Trigonal Cd4Zn4Se7Te from first principles

The starting structure is that of CdSe (P6_3mc), with 1/2 of the Cd replaced by Zn and 1/8 of the Se replaced by Te in one ordered arrangement.

How was it computed?
Structure relaxed by r2SCAN in the program VASP. Relaxed separately: PBEsol (VASP), the machine-learned potential PET-OMat-S and optPBE-vdW (VASP).

Computing times, on virtual CPUs of a shared AMD EPYC server
Method | k-points | One run
r2SCAN (VASP) | 7×7×1 | not given
r2SCAN (GPAW) | 7×7×1 | 12 min on 8 CPUs
PBEsol (VASP) | 7×7×1 | not given
optPBE-vdW (VASP) | 7×7×1 | not given
HSE12 (VASP) | 4×4×1 | not given
HSE06 (VASP) | 4×4×1 | not given
PET-OMat-S | n/a | under 1 s on 1 CPU
One run is the wall time to compute the 16-atom cell from scratch, at fixed geometry with those k-points, plus any analysis of its bands, orbitals and charges, which differs between methods.

optPBE-vdW is a nonlocal van der Waals functional whose exchange was fitted to molecular dimers.

Where are the atoms?
The crystal is trigonal (P3m1). Its primitive cell in fractional coordinates:
a, b, c = 4.189, 4.189, 27.854 Å; α, β, γ = 90°, 90°, 120°
Zn 0 0 0.1116
Zn 0 0 0.6363
Zn 0 0 0.8822
Zn 0.6667 0.3333 0.9971
Se 0 0 0.1996
Se 0.6667 0.3333 0.0854
Se 0.6667 0.3333 0.3308
Se 0 0 0.7242
Se 0.6667 0.3333 0.6101
Se 0 0 0.9705
Se 0.6667 0.3333 0.8557
Cd 0.6667 0.3333 0.236
Cd 0 0 0.3676
Cd 0.6667 0.3333 0.5155
Cd 0.6667 0.3333 0.7606
Te 0 0 0.4684

Zn has 4 Se at 2.45 to 2.53 Å.

What does the calculation predict?
Property | r2SCAN | PBEsol | PET-OMat-S | optPBE-vdW
Formation energy (eV/atom) | −0.726 | −0.545 | −0.605 | −0.599
Bulk modulus (GPa) | n/a | n/a | 46 | n/a

What is known of its stability?
At 0 K, optPBE-vdW finds no imaginary vibration at the zone centre.